Nb2Co12P7 (P-6)

The starting structure is Materials Project mp-15842.

Method
VASP relaxed the atoms and the lattice in PBE, with PBE PAW potentials (P, Co, Nb_pv), a 520 eV cutoff, Gaussian smearing of 0.1 eV and 4×4×8 k-points along the computed cell's own vectors. The spins are collinear and spin–orbit coupling is left out, so no moment has an orbital part. An atom's moment is the part within a sphere round it, so the atoms' moments needn't add up to the cell's. In a test, such moments on V to Ni lay typically 0.2 to 0.4 μB from measured ordered moments.

Computing times, on virtual CPUs of a shared Intel Xeon server
Method | k-points | Work | Runs | Total CPU time
PBE (VASP) | 4×4×8 | 1 cell of 21 atoms, relaxed | 5 | 4.1 h
A total includes any relaxation, mostly from another method's geometry, and further runs for band edges, spin states, other properties or references, whose cells and meshes can differ.

The PBE formation energy is against the pure elements, each relaxed by the same method, and has no fitted corrections. In a test on known compounds, such values lay typically 0.05 eV per atom from measured enthalpies, and over 0.18 in one case of ten. It doesn't show whether the crystal is stable against other compounds.

Structure
The crystal is hexagonal, P-6 (No. 174), with a = 8.863 Å, c = 3.518 Å. These and the sites are of the conventional cell, and the computed one has 21 atoms.

Element | Site | Position | Spin moment in PBE (μB)
P | 1a | 0, 0, 0 | −0.01
P | 3k | 0.1213, 0.4096, 1/2 | −0.01
P | 3j | 0.4124, 0.2929, 0 | −0.01
Co | 3j | 0.1596, 0.2786, 0 | 0.40
Co | 3k | 0.0503, 0.6111, 1/2 | 0.49
Co | 3k | 0.2288, 0.0967, 1/2 | 0.90
Co | 3j | 0.4374, 0.0644, 0 | 0.54
Nb | 1f | 2/3, 1/3, 1/2 | 0.29
Nb | 1c | 1/3, 2/3, 0 | 0.38

Results
Net spin moment of the 21-atom cell: PBE gives 7.46 μB
Formation energy: PBE gives −0.659 eV/atom
Volume: PBE gives 11.40 Å³ per atom

In PBE the state given has parallel spins, and no gap or one of under 0.1 eV. Its spins started with sizes of 2.5 μB on Co. The crystal was first relaxed from a start with parallel spins, and two other patterns of signs were then tried at that geometry. Both ended with much the same moments as the first. An order that wasn't tried may lie lower. The relaxation kept the symmetry of the atoms and their starting spins. Any distortions of under 0.02 Å were then averaged out.